Relaxed structures: Ga2Al2PAs3

In Ga2Al2PAs3, every P atom was replaced by N or Sb. Each began in the structure of Ga2Al2PAs3, and the atoms and the lattice relaxed within its symmetry.

Ga2Al2PAs3 (P-4m2), relaxed in PBEsol (VASP):
{"group": "P-4m2", "cell": {"a": 3.979, "c": 11.2}, "sites": [["Al", "2g", 0, 0.5, 0.1187], ["As", "1d", 0, 0, 0.5], ["As", "2f", 0.5, 0.5, 0.246], ["Ga", "2g", 0, 0.5, 0.6269], ["P", "1a", 0, 0, 0]]}

Ga2Al2NAs3 (P-4m2), relaxed in PBEsol (VASP):
{"group": "P-4m2", "cell": {"a": 3.813, "c": 10.328}, "sites": [["Al", "2g", 0, 0.5, 0.0721], ["As", "1d", 0, 0, 0.5], ["As", "2f", 0.5, 0.5, 0.216], ["Ga", "2g", 0, 0.5, 0.6428], ["N", "1a", 0, 0, 0]]}
